Relaxed structures: LiF2

In LiF2, every Li atom was replaced by Na or K. Each began in the structure of LiF2, and the atoms and the lattice relaxed within its symmetry.

LiF2 (P-1), relaxed in PBEsol+D3 (SIESTA):
{"group": "P-1", "cell": {"a": 3.222, "b": 3.259, "c": 7.192, "alpha": 92.94, "beta": 91.05, "gamma": 119.3}, "sites": [["F", "2i", 0.0593, 0.1145, 0.9063], ["F", "2i", 0.1888, 0.3638, 0.6362], ["Li", "2i", 0.1449, 0.3019, 0.3431]]}

NaF2 (C2/m), relaxed in PBEsol (our DFT code):
{"group": "C2/m", "cell": {"a": 5.979, "b": 4.29, "c": 5.989, "beta": 91.21}, "sites": [["F", "4i", 0.1003, 0, 0.9008], ["F", "4i", 0.1675, 0.5, 0.3381], ["Na", "4i", 0.2121, 0.5, 0.7251]]}

NaF2 (C2/m), relaxed in r2SCAN (our DFT code):
{"group": "C2/m", "cell": {"a": 6.015, "b": 4.22, "c": 5.923, "beta": 92.41}, "sites": [["F", "4i", 0.099, 0, 0.905], ["F", "4i", 0.1662, 0.5, 0.3344], ["Na", "4i", 0.209, 0.5, 0.7223]]}

NaF2 (C2/m), relaxed in r2SCAN-L (VASP):
{"group": "C2/m", "cell": {"a": 5.956, "b": 4.218, "c": 5.88, "beta": 92.14}, "sites": [["F", "4i", 0.1033, 0, 0.8988], ["F", "4i", 0.1616, 0.5, 0.3403], ["Na", "4i", 0.2145, 0.5, 0.7292]]}

NaF2 (C2/m), relaxed in PBEsol+D3 (SIESTA):
{"group": "C2/m", "cell": {"a": 5.993, "b": 4.29, "c": 5.888, "beta": 90.0}, "sites": [["F", "4i", 0.1049, 0, 0.8974], ["F", "4i", 0.1577, 0.5, 0.3411], ["Na", "4i", 0.2197, 0.5, 0.7303]]}

KF2 (R-3m), relaxed in PBEsol (our DFT code):
{"group": "R-3m", "cell": {"a": 4.304, "c": 23.356}, "sites": [["F", "6c", 0, 0, 0.0359], ["F", "6c", 0, 0, 0.1231], ["K", "6c", 0, 0, 0.2357]]}

KF2 (R-3m), relaxed in r2SCAN-L (VASP):
{"group": "R-3m", "cell": {"a": 4.279, "c": 23.28}, "sites": [["F", "6c", 0, 0, 0.037], ["F", "6c", 0, 0, 0.1247], ["K", "6c", 0, 0, 0.2376]]}

KF2 (R-3m), relaxed in PBEsol+D3 (SIESTA):
{"group": "R-3m", "cell": {"a": 4.266, "c": 23.062}, "sites": [["F", "6c", 0, 0, 0.0371], ["F", "6c", 0, 0, 0.1244], ["K", "6c", 0, 0, 0.2387]]}
